Relaxed structures: SnGe5

One point defect at a time was put into SnGe5: Ge vacancy (site 5 of 5); Sn vacancy. The perfect cell has 36 atoms. Its lattice was held, and the atoms relaxed.

SnGe5 (P-3m1), relaxed in r2SCAN:
{"group": "P-3m1", "cell": {"a": 4.107, "c": 20.409}, "sites": [["Ge", "2c", 0, 0, 0.2003], ["Ge", "2c", 0, 0, 0.3214], ["Ge", "2d", "1/3", "2/3", 0.3599], ["Ge", "2d", "1/3", "2/3", 0.4808], ["Ge", "2d", "1/3", "2/3", 0.8381], ["Sn", "2d", "1/3", "2/3", 0.9675]]}

A neutral Ge vacancy (site 5 of 5) in SnGe5 (P-3m1), 36-atom cell, relaxed in r2SCAN:
{"group": "P31m", "cell": {"a": 7.114, "c": 20.409}, "sites": [["Ge", "1a", 0, 0, 0.1654], ["Ge", "1a", 0, 0, 0.6152], ["Ge", "2b", "1/3", "2/3", 0.1645], ["Ge", "2b", "1/3", "2/3", 0.5176], ["Ge", "2b", "1/3", "2/3", 0.6379], ["Ge", "3c", 0, 0.3251, 0.671], ["Ge", "3c", 0, 0.3286, 0.7932], ["Ge", "3c", 0, 0.3338, 0.3273], ["Ge", "3c", 0, 0.3346, 0.205], ["Ge", "3c", 0, 0.6645, 0.8333], ["Ge", "3c", 0, 0.6712, 0.3683], ["Ge", "3c", 0, 0.6917, 0.4909], ["Sn", "1a", 0, 0, 0.0336], ["Sn", "2b", "1/3", "2/3", 0.0335], ["Sn", "3c", 0, 0.6665, 0.9643]]}

A neutral Ge vacancy (site 5 of 5) in SnGe5 (P-3m1), 36-atom cell, relaxed in PBEsol:
{"group": "P31m", "cell": {"a": 7.103, "c": 20.397}, "sites": [["Ge", "1a", 0, 0, 0.1675], ["Ge", "1a", 0, 0, 0.5984], ["Ge", "2b", "1/3", "2/3", 0.1662], ["Ge", "2b", "1/3", "2/3", 0.5183], ["Ge", "2b", "1/3", "2/3", 0.6385], ["Ge", "3c", 0, 0.3173, 0.6676], ["Ge", "3c", 0, 0.3268, 0.7905], ["Ge", "3c", 0, 0.335, 0.3299], ["Ge", "3c", 0, 0.3352, 0.2071], ["Ge", "3c", 0, 0.6634, 0.8311], ["Ge", "3c", 0, 0.6725, 0.3713], ["Ge", "3c", 0, 0.6974, 0.4946], ["Sn", "1a", 0, 0, 0.0347], ["Sn", "2b", "1/3", "2/3", 0.0346], ["Sn", "3c", 0, 0.6661, 0.9629]]}

A neutral Sn vacancy in SnGe5 (P-3m1), 36-atom cell, relaxed in r2SCAN:
{"group": "P31m", "cell": {"a": 7.114, "c": 20.409}, "sites": [["Ge", "1a", 0, 0, 0.1448], ["Ge", "1a", 0, 0, 0.52], ["Ge", "1a", 0, 0, 0.6423], ["Ge", "2b", "1/3", "2/3", 0.1602], ["Ge", "2b", "1/3", "2/3", 0.5193], ["Ge", "2b", "1/3", "2/3", 0.641], ["Ge", "3c", 0, 0.3242, 0.1956], ["Ge", "3c", 0, 0.3322, 0.318], ["Ge", "3c", 0, 0.333, 0.8032], ["Ge", "3c", 0, 0.3352, 0.6811], ["Ge", "3c", 0, 0.6666, 0.3577], ["Ge", "3c", 0, 0.6667, 0.4797], ["Ge", "3c", 0, 0.6689, 0.8436], ["Sn", "2b", "1/3", "2/3", 0.029], ["Sn", "3c", 0, 0.742, 0.9747]]}

A neutral Sn vacancy in SnGe5 (P-3m1), 36-atom cell, relaxed in PBEsol:
{"group": "P31m", "cell": {"a": 7.103, "c": 20.397}, "sites": [["Ge", "1a", 0, 0, 0.1403], ["Ge", "1a", 0, 0, 0.52], ["Ge", "1a", 0, 0, 0.6427], ["Ge", "2b", "1/3", "2/3", 0.1601], ["Ge", "2b", "1/3", "2/3", 0.5194], ["Ge", "2b", "1/3", "2/3", 0.6413], ["Ge", "3c", 0, 0.3218, 0.1944], ["Ge", "3c", 0, 0.3317, 0.317], ["Ge", "3c", 0, 0.3326, 0.8042], ["Ge", "3c", 0, 0.3353, 0.6818], ["Ge", "3c", 0, 0.6661, 0.3572], ["Ge", "3c", 0, 0.6666, 0.4794], ["Ge", "3c", 0, 0.6685, 0.8448], ["Sn", "2b", "1/3", "2/3", 0.0291], ["Sn", "3c", 0, 0.7446, 0.976]]}
